Computed properties of Y6ScGaN8 (R-3m)

This crystal was built from Y6ScInN8 (R-3m; itself made from Y3ScN4 by substitution) by replacing In by Ga.

How was it computed?
VASP relaxed the cell in r2SCAN, with PBE PAW potentials (N, Sc_sv, Ga_d, Y_sv), a 520 eV cutoff, Gaussian smearing of 0.02 eV. That geometry also served for the hybrid HSE06 (VASP). A copy was also relaxed with PBEsol (VASP).

Computing times, on virtual CPUs of a shared Intel Xeon server
Method | k-points | One run
r2SCAN (VASP) | 8×8×8 | 3.2 min on 16 CPUs
PBEsol (VASP) | 8×8×8 | 3.7 min on 8 CPUs
HSE06 (VASP) | 5×5×5 | 1.8 h on 16 CPUs
One run is the wall time to compute the 16-atom cell from scratch, at fixed geometry with those k-points, plus any analysis of its bands, orbitals and charges, which differs between methods.

Where are the atoms?
data_Y6ScGaN8
_symmetry_space_group_name_H-M 'R-3m'
_symmetry_Int_Tables_number 166
_cell_length_a 3.391
_cell_length_b 3.391
_cell_length_c 65.502
_cell_angle_alpha 90
_cell_angle_beta 90
_cell_angle_gamma 120
loop_
_atom_site_label
_atom_site_fract_x
_atom_site_fract_y
_atom_site_fract_z
N1 0 0 0.1842
N2 0 0 0.063
N3 0 0 0.3139
N4 0 0 0.4398
Sc1 0 0 0
Y1 0 0 0.1284
Y2 0 0 0.2486
Y3 0 0 0.3745
Ga1 0 0 0.5

What is known of its stability?
At 0 K, the machine-learned potential PET-OMAD-S finds no imaginary vibration in a supercell of 64 atoms.

What does the calculation predict?
Property | Method and value
Band gap (eV) | r2SCAN gives 0.72, HSE06 gives 1.26, PBEsol gives 0.23
Formation energy (eV/atom) | r2SCAN gives −1.764, PBEsol gives −1.649
Volume per atom (Å³) | r2SCAN gives 13.59, PBEsol gives 13.28
Harmonic-mean electron mass (m_e) | r2SCAN gives 0.295
Harmonic-mean hole mass (m_e) | r2SCAN gives 0.51

In r2SCAN the gap is indirect; the valence edge is mainly N p; the conduction edge is mainly Y d.